Relaxed structures: CI3F

In CI3F at 4.5 GPa, every C atom was replaced by Si or Ge. Each began in the structure of CI3F, and the atoms and the lattice relaxed at 4.5 GPa within its symmetry.

CI3F (Pnma), at 4.5 GPa, relaxed in HSE06+D3(BJ):
{"group": "Pnma", "cell": {"a": 7.843, "b": 9.836, "c": 6.406}, "sites": [["C", "4c", 0.0581, 0.75, 0.8941], ["F", "4c", 0.1044, 0.25, 0.0365], ["I", "4c", 0.2191, 0.75, 0.1605], ["I", "8d", 0.0951, 0.5682, 0.721]]}

SiI3F (Pnma), at 4.5 GPa, relaxed in r2SCAN+D3(BJ):
{"group": "Pnma", "cell": {"a": 8.515, "b": 10.407, "c": 6.601}, "sites": [["F", "4c", 0.129, 0.25, 0.0821], ["I", "4c", 0.1604, 0.75, 0.2336], ["I", "8d", 0.1195, 0.5513, 0.7326], ["Si", "4c", 0.0566, 0.75, 0.8967]]}

SiI3F (Pnma), at 4.5 GPa, relaxed in rVV10:
{"group": "Pnma", "cell": {"a": 8.51, "b": 10.447, "c": 6.576}, "sites": [["F", "4c", 0.1308, 0.25, 0.0891], ["I", "4c", 0.1574, 0.75, 0.2406], ["I", "8d", 0.1228, 0.5473, 0.733], ["Si", "4c", 0.0584, 0.75, 0.8938]]}

SiI3F (Pnma), at 4.5 GPa, relaxed in r2SCAN+rVV10:
{"group": "Pnma", "cell": {"a": 8.494, "b": 10.393, "c": 6.579}, "sites": [["F", "4c", 0.1297, 0.25, 0.0841], ["I", "4c", 0.1579, 0.75, 0.2368], ["I", "8d", 0.1207, 0.5505, 0.7341], ["Si", "4c", 0.0566, 0.75, 0.8971]]}

SiI3F (Pnma), at 4.5 GPa, relaxed in HSE06+D3(BJ):
{"group": "Pnma", "cell": {"a": 8.457, "b": 10.259, "c": 6.485}, "sites": [["F", "4c", 0.1297, 0.25, 0.0888], ["I", "4c", 0.1547, 0.75, 0.2403], ["I", "8d", 0.1224, 0.5482, 0.7342], ["Si", "4c", 0.0571, 0.75, 0.8955]]}

GeI3F (Pnma), at 4.5 GPa, relaxed in r2SCAN+D3(BJ):
{"group": "Pnma", "cell": {"a": 8.415, "b": 10.625, "c": 6.612}, "sites": [["F", "4c", 0.1391, 0.25, 0.0932], ["Ge", "4c", 0.0676, 0.75, 0.8874], ["I", "4c", 0.1661, 0.75, 0.2402], ["I", "8d", 0.1213, 0.5433, 0.7316]]}

GeI3F (Pnma), at 4.5 GPa, relaxed in rVV10:
{"group": "Pnma", "cell": {"a": 8.359, "b": 10.711, "c": 6.588}, "sites": [["F", "4c", 0.1429, 0.25, 0.1026], ["Ge", "4c", 0.0715, 0.75, 0.8779], ["I", "4c", 0.1694, 0.75, 0.2434], ["I", "8d", 0.1249, 0.5367, 0.7315]]}

GeI3F (Pnma), at 4.5 GPa, relaxed in r2SCAN+rVV10:
{"group": "Pnma", "cell": {"a": 8.381, "b": 10.616, "c": 6.589}, "sites": [["F", "4c", 0.14, 0.25, 0.0951], ["Ge", "4c", 0.0677, 0.75, 0.8866], ["I", "4c", 0.1653, 0.75, 0.2416], ["I", "8d", 0.1217, 0.5425, 0.7323]]}

GeI3F (Pnma), at 4.5 GPa, relaxed in HSE06+D3(BJ):
{"group": "Pnma", "cell": {"a": 8.33, "b": 10.495, "c": 6.501}, "sites": [["F", "4c", 0.1404, 0.25, 0.1009], ["Ge", "4c", 0.0683, 0.75, 0.8846], ["I", "4c", 0.1621, 0.75, 0.2447], ["I", "8d", 0.123, 0.5402, 0.7326]]}
